Relaxed structures: Ti3Nb2N5

Shear strain was applied to Ti3Nb2N5 between [11-20] and [0001]. The strain is the decrease of the right angle between them, in hundredths of a radian. Indices refer to the conventional cell of the ordered crystal (R-3m). On the cubic axes of the simpler crystal in which Ti and Nb aren't told apart, [0001] is of the type <111> and [11-20] is of the type <110>. Only the atoms relaxed in the strained cells.

Ti3Nb2N5 (R-3m), unstable to distortion according to a learned potential, relaxed in LDA (VASP):
{"group": "R-3m", "cell": {"a": 2.991, "c": 37.198}, "sites": [["N", "3a", 0, 0, 0], ["N", "6c", 0, 0, 0.1982], ["N", "6c", 0, 0, 0.3972], ["Nb", "6c", 0, 0, 0.0995], ["Ti", "3b", 0, 0, 0.5], ["Ti", "6c", 0, 0, 0.3012]]}

Ti3Nb2N5 (R-3m), unstable to distortion according to a learned potential, relaxed in LAK (VASP):
{"group": "R-3m", "cell": {"a": 3.053, "c": 38.197}, "sites": [["N", "3a", 0, 0, 0], ["N", "6c", 0, 0, 0.1977], ["N", "6c", 0, 0, 0.3967], ["Nb", "6c", 0, 0, 0.0995], ["Ti", "3b", 0, 0, 0.5], ["Ti", "6c", 0, 0, 0.301]]}

Ti3Nb2N5 (R-3m), +1.2% shear strain between [11-20] and [0001], relaxed in LDA (VASP):
{"group": "P-1", "cell": {"a": 2.991, "b": 2.991, "c": 12.501, "alpha": 89.66, "beta": 83.47, "gamma": 60.0}, "sites": [["N", "1a", 0, 0, 0], ["N", "2i", 0.205, 0.3977, 0.1917], ["N", "2i", 0.3964, 0.8017, 0.4055], ["Nb", "2i", 0.1994, 0.9002, 0.7014], ["Ti", "1g", 0, 0.5, 0.5], ["Ti", "2i", 0.3975, 0.3012, 0.9037]]}

Ti3Nb2N5 (R-3m), +2.4% shear strain between [11-20] and [0001], relaxed in LDA (VASP):
{"group": "P-1", "cell": {"a": 2.991, "b": 2.991, "c": 12.484, "alpha": 89.32, "beta": 83.81, "gamma": 60.0}, "sites": [["N", "1a", 0, 0, 0], ["N", "2i", 0.2045, 0.3982, 0.1917], ["N", "2i", 0.3965, 0.8017, 0.4055], ["Nb", "2i", 0.1997, 0.8999, 0.7015], ["Ti", "1g", 0, 0.5, 0.5], ["Ti", "2i", 0.3975, 0.3012, 0.9038]]}

Ti3Nb2N5 (R-3m), +3.6% shear strain between [11-20] and [0001], relaxed in LDA (VASP):
{"group": "P-1", "cell": {"a": 2.991, "b": 2.991, "c": 12.467, "alpha": 88.98, "beta": 84.14, "gamma": 60.01}, "sites": [["N", "1a", 0, 0, 0], ["N", "2i", 0.204, 0.3987, 0.1917], ["N", "2i", 0.3966, 0.8016, 0.4055], ["Nb", "2i", 0.2, 0.8995, 0.7015], ["Ti", "1g", 0, 0.5, 0.5], ["Ti", "2i", 0.3975, 0.3013, 0.9038]]}

Ti3Nb2N5 (R-3m), +3.6% shear strain between [11-20] and [0001], relaxed in LAK (VASP):
{"group": "P-1", "cell": {"a": 3.053, "b": 3.053, "c": 12.802, "alpha": 88.98, "beta": 84.18, "gamma": 60.01}, "sites": [["N", "1a", 0, 0, 0], ["N", "2i", 0.2056, 0.3964, 0.1902], ["N", "2i", 0.3946, 0.8031, 0.4069], ["Nb", "2i", 0.2, 0.8998, 0.7016], ["Ti", "1g", 0, 0.5, 0.5], ["Ti", "2i", 0.3991, 0.3022, 0.9031]]}
